Relaxed structures: TiTe2

The amount of Ge in TiTe2 was varied, by putting it in place of one Ti atom in cells of 54, 27 and 12 atoms. In each cell the atoms and the lattice relaxed.

Ge substituting for Ti in TiTe2 (P-3m1), 5.56% Ge, relaxed in r2SCAN+rVV10:
{"group": "R-3m", "cell": {"a": 11.431, "c": 39.328}, "sites": [["Ge", "3a", 0, 0, 0], ["Te", "18h", 0.1013, 0.5507, 0.7087], ["Te", "18h", 0.11, 0.2199, 0.3767], ["Te", "18h", 0.1106, 0.2212, 0.7097], ["Te", "18h", 0.1108, 0.5554, 0.2094], ["Te", "18h", 0.111, 0.2221, 0.2094], ["Te", "18h", 0.1111, 0.5555, 0.5429], ["Ti", "3b", 0, 0, 0.5], ["Ti", "6c", 0, 0, 0.1665], ["Ti", "6c", 0, 0, 0.3334], ["Ti", "18f", 0, 0.337, 0], ["Ti", "18g", 0, 0.3337, 0.5]]}

Ge substituting for Ti in TiTe2 (P-3m1), 5.56% Ge, relaxed in rVV10:
{"group": "R-3m", "cell": {"a": 11.582, "c": 39.37}, "sites": [["Ge", "3a", 0, 0, 0], ["Te", "18h", 0.0981, 0.5491, 0.7098], ["Te", "18h", 0.1099, 0.2199, 0.377], ["Te", "18h", 0.1108, 0.2215, 0.7102], ["Te", "18h", 0.1108, 0.5554, 0.2098], ["Te", "18h", 0.111, 0.2221, 0.2099], ["Te", "18h", 0.1111, 0.2222, 0.8768], ["Ti", "3b", 0, 0, 0.5], ["Ti", "6c", 0, 0, 0.1664], ["Ti", "6c", 0, 0, 0.3334], ["Ti", "18f", 0, 0.3358, 0], ["Ti", "18g", 0, 0.3338, 0.5]]}

Ge substituting for Ti in TiTe2 (P-3m1), 11.1% Ge, relaxed in r2SCAN+rVV10:
{"group": "R-3m", "cell": {"a": 11.511, "c": 19.495}, "sites": [["Ge", "3a", 0, 0, 0], ["Te", "18h", 0.1017, 0.5509, 0.7506], ["Te", "18h", 0.1098, 0.2196, 0.4197], ["Te", "18h", 0.1109, 0.2219, 0.753], ["Ti", "6c", 0, 0, 0.3326], ["Ti", "18f", 0, 0.3371, 0]]}

Ge substituting for Ti in TiTe2 (P-3m1), 11.1% Ge, relaxed in rVV10:
{"group": "R-3m", "cell": {"a": 11.669, "c": 19.567}, "sites": [["Ge", "3a", 0, 0, 0], ["Te", "18h", 0.0981, 0.5491, 0.7527], ["Te", "18h", 0.1096, 0.2192, 0.4199], ["Te", "18h", 0.111, 0.5555, 0.4207], ["Ti", "6c", 0, 0, 0.3321], ["Ti", "18f", 0, 0.3358, 0]]}

Ge substituting for Ti in TiTe2 (P-3m1), 25% Ge, relaxed in r2SCAN+rVV10:
{"group": "C2/m", "cell": {"a": 12.835, "b": 7.771, "c": 9.271, "beta": 133.4}, "sites": [["Ge", "2a", 0, 0, 0], ["Te", "4i", 0.0383, 0.5, 0.3355], ["Te", "4i", 0.0438, 0, 0.3448], ["Te", "8j", 0.2114, 0.2565, 0.1689], ["Ti", "2b", 0, 0.5, 0], ["Ti", "4f", 0.25, 0.25, 0.5]]}

Ge substituting for Ti in TiTe2 (P-3m1), 25% Ge, relaxed in rVV10:
{"group": "C2/m", "cell": {"a": 12.758, "b": 7.929, "c": 9.318, "beta": 132.59}, "sites": [["Ge", "2a", 0, 0, 0], ["Te", "4i", 0.037, 0.5, 0.3362], ["Te", "4i", 0.0442, 0, 0.3508], ["Te", "8j", 0.2153, 0.2607, 0.1712], ["Ti", "2b", 0, 0.5, 0], ["Ti", "4f", 0.25, 0.25, 0.5]]}
